Relaxed structures: NaTl

Films of NaTl with (001) faces were cut to different thicknesses. Each has the bulk's composition, and bare surfaces. The in-plane lattice was held at the bulk's, and all atoms relaxed.

NaTl (Fd-3m), relaxed in PBEsol (VASP):
{"group": "Fd-3m", "origin": 2, "cell": {"a": 7.479}, "sites": [["Na", "8b", 0.125, 0.125, 0.625], ["Tl", "8a", 0.125, 0.125, 0.125]]}

The (001) surface of NaTl (Fd-3m), 3.7 Å film, relaxed in PBEsol (VASP):
4
Lattice="5.2888 0 0 0 5.2888 0 0 0 14.8699" pbc="T T F"
Na 2.644 2.644 6.16
Tl 0 0 6.702
Tl 2.644 0 8.168
Na 0 2.644 8.71

The (001) surface of NaTl (Fd-3m), 7.5 Å film, relaxed in PBEsol (VASP):
8
Lattice="5.2888 0 0 0 5.2888 0 0 0 18.6097" pbc="T T F"
Na 2.644 2.644 6.12
Tl 0 0 6.493
Tl 2.644 0 8.294
Na 0 2.644 8.373
Na 0 0 10.237
Tl 2.644 2.644 10.316
Tl 0 2.644 12.116
Na 2.644 0 12.489

The (001) surface of NaTl (Fd-3m), 11.2 Å film, relaxed in PBEsol (VASP):
12
Lattice="5.2888 0 0 0 5.2888 0 0 0 22.3495" pbc="T T F"
Na 2.644 2.644 6.133
Tl 0 0 6.519
Tl 2.644 0 8.291
Na 0 2.644 8.329
Na 0 0 10.207
Tl 2.644 2.644 10.223
Na 2.644 0 12.143
Tl 0 2.644 12.127
Na 2.644 2.644 14.02
Tl 0 0 14.059
Tl 2.644 0 15.83
Na 0 2.644 16.217

The (001) surface of NaTl (Fd-3m), 15.0 Å film, relaxed in PBEsol (VASP):
16
Lattice="5.2888 0 0 0 5.2888 0 0 0 26.0893" pbc="T T F"
Na 2.644 2.644 6.098
Tl 0 0 6.429
Tl 2.644 0 8.31
Na 0 2.644 8.311
Na 0 0 10.185
Tl 2.644 2.644 10.234
Na 2.644 0 12.096
Tl 0 2.644 12.087
Tl 0 0 14.002
Na 2.644 2.644 13.993
Tl 2.644 0 15.855
Na 0 2.644 15.904
Na 0 0 17.778
Tl 2.644 2.644 17.779
Tl 0 2.644 19.66
Na 2.644 0 19.992
